Relaxed structures: Ta2CrB2

In Ta2CrB2, one B atom in 12 was replaced by C or Ga. All runs used one cell of 30 atoms, in which the atoms and the lattice relaxed.

Ta2CrB2 (P4/mbm), relaxed in r2SCAN:
{"group": "P4/mbm", "cell": {"a": 5.917, "c": 3.222}, "sites": [["B", "4h", 0.111, 0.389, 0.5], ["Cr", "2b", 0, 0, 0.5], ["Ta", "4g", 0.1809, 0.6809, 0]]}

Ta2CrB2 (P4/mbm), relaxed in PBEsol:
{"group": "P4/mbm", "cell": {"a": 5.885, "c": 3.215}, "sites": [["B", "4h", 0.1119, 0.3881, 0.5], ["Cr", "2b", 0, 0, 0.5], ["Ta", "4g", 0.1806, 0.6806, 0]]}

Ta2CrB2 (P4/mbm), relaxed in r2SCAN+rVV10:
{"group": "P4/mbm", "cell": {"a": 5.906, "c": 3.216}, "sites": [["B", "4h", 0.1111, 0.3889, 0.5], ["Cr", "2b", 0, 0, 0.5], ["Ta", "4g", 0.1809, 0.6809, 0]]}

Ta2CrB2 (P4/mbm), relaxed in HSE06:
{"group": "P4/mbm", "cell": {"a": 5.917, "c": 3.206}, "sites": [["B", "4h", 0.1096, 0.3904, 0.5], ["Cr", "2b", 0, 0, 0.5], ["Ta", "4g", 0.1818, 0.6818, 0]]}

Ta2CrB2 (P4/mbm), relaxed in HISS:
{"group": "P4/mbm", "cell": {"a": 5.908, "c": 3.191}, "sites": [["B", "4h", 0.1086, 0.3914, 0.5], ["Cr", "2b", 0, 0, 0.5], ["Ta", "4g", 0.1823, 0.6823, 0]]}

C substituting for B in Ta2CrB2 (P4/mbm), 1 in 12, relaxed in r2SCAN:
{"group": "Amm2", "cell": {"a": 9.675, "b": 8.343, "c": 8.335}, "sites": [["B", "2a", 0, 0, 0.1094], ["B", "4c", 0.3333, 0, 0.8889], ["B", "4c", 0.3334, 0, 0.111], ["B", "4d", 0, 0.1109, 0.5], ["B", "8f", 0.3327, 0.1111, 0.5003], ["C", "2a", 0, 0, 0.8911], ["Cr", "4d", 0, 0.2495, 0.75], ["Cr", "8f", 0.3326, 0.25, 0.7497], ["Ta", "2b", 0.5, 0, 0.3193], ["Ta", "2b", 0.5, 0, 0.6806], ["Ta", "4c", 0.166, 0, 0.6819], ["Ta", "4c", 0.1667, 0, 0.3191], ["Ta", "4e", 0.5, 0.1809, 0.0001], ["Ta", "8f", 0.1664, 0.1804, 0.9994]]}

C substituting for B in Ta2CrB2 (P4/mbm), 1 in 12, relaxed in PBEsol:
{"group": "Amm2", "cell": {"a": 9.654, "b": 8.294, "c": 8.29}, "sites": [["B", "2a", 0, 0, 0.1109], ["B", "4c", 0.3334, 0, 0.888], ["B", "4c", 0.3334, 0, 0.1119], ["B", "4d", 0, 0.1117, 0.4999], ["B", "8f", 0.3326, 0.112, 0.5004], ["C", "2a", 0, 0, 0.8894], ["Cr", "4d", 0, 0.2493, 0.7501], ["Cr", "8f", 0.3326, 0.25, 0.2497], ["Ta", "2b", 0.5, 0, 0.3196], ["Ta", "2b", 0.5, 0, 0.6804], ["Ta", "4c", 0.1657, 0, 0.6818], ["Ta", "4c", 0.1667, 0, 0.3194], ["Ta", "4e", 0.5, 0.1807, 0], ["Ta", "8f", 0.1662, 0.1799, 0.9992]]}

C substituting for B in Ta2CrB2 (P4/mbm), 1 in 12, relaxed in r2SCAN+rVV10:
{"group": "Amm2", "cell": {"a": 9.658, "b": 8.326, "c": 8.32}, "sites": [["B", "2a", 0, 0, 0.1096], ["B", "4c", 0.3333, 0, 0.8888], ["B", "4c", 0.3334, 0, 0.1112], ["B", "4d", 0, 0.111, 0.4999], ["B", "8f", 0.3326, 0.1113, 0.5003], ["C", "2a", 0, 0, 0.8907], ["Cr", "4d", 0, 0.2495, 0.7501], ["Cr", "8f", 0.3326, 0.25, 0.7497], ["Ta", "2b", 0.5, 0, 0.3193], ["Ta", "2b", 0.5, 0, 0.6806], ["Ta", "4c", 0.1659, 0, 0.6819], ["Ta", "4c", 0.1667, 0, 0.3191], ["Ta", "4e", 0.5, 0.1809, 0.0001], ["Ta", "8f", 0.1664, 0.1803, 0.9994]]}

C substituting for B in Ta2CrB2 (P4/mbm), 1 in 12, relaxed in HSE06:
{"group": "Amm2", "cell": {"a": 9.623, "b": 8.344, "c": 8.334}, "sites": [["B", "2a", 0, 0, 0.107], ["B", "4c", 0.3334, 0, 0.1097], ["B", "4c", 0.3334, 0, 0.8902], ["B", "4d", 0, 0.1095, 0.4999], ["B", "8f", 0.3326, 0.1097, 0.5003], ["C", "2a", 0, 0, 0.8933], ["Cr", "4d", 0, 0.2494, 0.7502], ["Cr", "8f", 0.3325, 0.25, 0.7497], ["Ta", "2b", 0.5, 0, 0.3185], ["Ta", "2b", 0.5, 0, 0.6815], ["Ta", "4c", 0.1659, 0, 0.6829], ["Ta", "4c", 0.1667, 0, 0.3181], ["Ta", "4e", 0.5, 0.1817, 0.0001], ["Ta", "8f", 0.1664, 0.1811, 0.9994]]}

Ga substituting for B in Ta2CrB2 (P4/mbm), 1 in 12, relaxed in r2SCAN:
{"group": "Amm2", "cell": {"a": 9.765, "b": 8.441, "c": 8.454}, "sites": [["B", "2a", 0, 0, 0.1262], ["B", "4c", 0.3336, 0, 0.8892], ["B", "4c", 0.3345, 0, 0.1113], ["B", "4d", 0, 0.1116, 0.501], ["B", "8f", 0.337, 0.1109, 0.4979], ["Cr", "4d", 0, 0.2431, 0.2475], ["Cr", "8f", 0.336, 0.2499, 0.2502], ["Ga", "2a", 0, 0, 0.8808], ["Ta", "2b", 0.5, 0, 0.318], ["Ta", "2b", 0.5, 0, 0.681], ["Ta", "4c", 0.1684, 0, 0.32], ["Ta", "4c", 0.1762, 0, 0.6714], ["Ta", "4e", 0.5, 0.18, 0.9999], ["Ta", "8f", 0.1734, 0.1857, 0.0052]]}

Ga substituting for B in Ta2CrB2 (P4/mbm), 1 in 12, relaxed in PBEsol:
{"group": "Amm2", "cell": {"a": 9.745, "b": 8.394, "c": 8.407}, "sites": [["B", "2a", 0, 0, 0.127], ["B", "4c", 0.3336, 0, 0.8882], ["B", "4c", 0.3345, 0, 0.1123], ["B", "4d", 0, 0.1127, 0.5011], ["B", "8f", 0.3372, 0.1119, 0.4977], ["Cr", "4d", 0, 0.2425, 0.2474], ["Cr", "8f", 0.3362, 0.2499, 0.2503], ["Ga", "2a", 0, 0, 0.88], ["Ta", "2b", 0.5, 0, 0.3182], ["Ta", "2b", 0.5, 0, 0.6806], ["Ta", "4c", 0.1686, 0, 0.3202], ["Ta", "4c", 0.1766, 0, 0.671], ["Ta", "4e", 0.5, 0.1797, 0.9999], ["Ta", "8f", 0.1735, 0.1853, 0.0055]]}

Ga substituting for B in Ta2CrB2 (P4/mbm), 1 in 12, relaxed in r2SCAN+rVV10:
{"group": "Amm2", "cell": {"a": 9.746, "b": 8.424, "c": 8.437}, "sites": [["B", "2a", 0, 0, 0.1262], ["B", "4c", 0.3336, 0, 0.889], ["B", "4c", 0.3345, 0, 0.1115], ["B", "4d", 0, 0.1118, 0.501], ["B", "8f", 0.337, 0.111, 0.4979], ["Cr", "4d", 0, 0.2431, 0.2475], ["Cr", "8f", 0.336, 0.2499, 0.2503], ["Ga", "2a", 0, 0, 0.8808], ["Ta", "2b", 0.5, 0, 0.318], ["Ta", "2b", 0.5, 0, 0.681], ["Ta", "4c", 0.1684, 0, 0.32], ["Ta", "4c", 0.1762, 0, 0.6714], ["Ta", "4e", 0.5, 0.18, 0.9999], ["Ta", "8f", 0.1733, 0.1856, 0.0052]]}

Ga substituting for B in Ta2CrB2 (P4/mbm), 1 in 12, relaxed in HSE06:
{"group": "Amm2", "cell": {"a": 9.713, "b": 8.443, "c": 8.455}, "sites": [["B", "2a", 0, 0, 0.1253], ["B", "4c", 0.3335, 0, 0.8905], ["B", "4c", 0.3344, 0, 0.1099], ["B", "4d", 0, 0.1099, 0.5009], ["B", "8f", 0.3369, 0.1095, 0.498], ["Cr", "4d", 0, 0.2437, 0.2476], ["Cr", "8f", 0.3358, 0.25, 0.2502], ["Ga", "2a", 0, 0, 0.8817], ["Ta", "2b", 0.5, 0, 0.317], ["Ta", "2b", 0.5, 0, 0.682], ["Ta", "4c", 0.1682, 0, 0.3192], ["Ta", "4c", 0.1761, 0, 0.6722], ["Ta", "4e", 0.5, 0.1809, 0.9998], ["Ta", "8f", 0.1731, 0.1867, 0.0052]]}

Ga substituting for B in Ta2CrB2 (P4/mbm), 1 in 12, relaxed in HISS:
{"group": "Amm2", "cell": {"a": 9.665, "b": 8.434, "c": 8.44}, "sites": [["B", "2a", 0, 0, 0.1242], ["B", "4c", 0.3334, 0, 0.8916], ["B", "4c", 0.3343, 0, 0.1088], ["B", "4d", 0, 0.1085, 0.5008], ["B", "8f", 0.3368, 0.1084, 0.4981], ["Cr", "4d", 0, 0.2445, 0.2478], ["Cr", "8f", 0.3357, 0.2499, 0.7503], ["Ga", "2a", 0, 0, 0.8826], ["Ta", "2b", 0.5, 0, 0.3167], ["Ta", "2b", 0.5, 0, 0.6825], ["Ta", "4c", 0.1681, 0, 0.3188], ["Ta", "4c", 0.1758, 0, 0.6728], ["Ta", "4e", 0.5, 0.1814, 0.9997], ["Ta", "8f", 0.1728, 0.1873, 0.005]]}
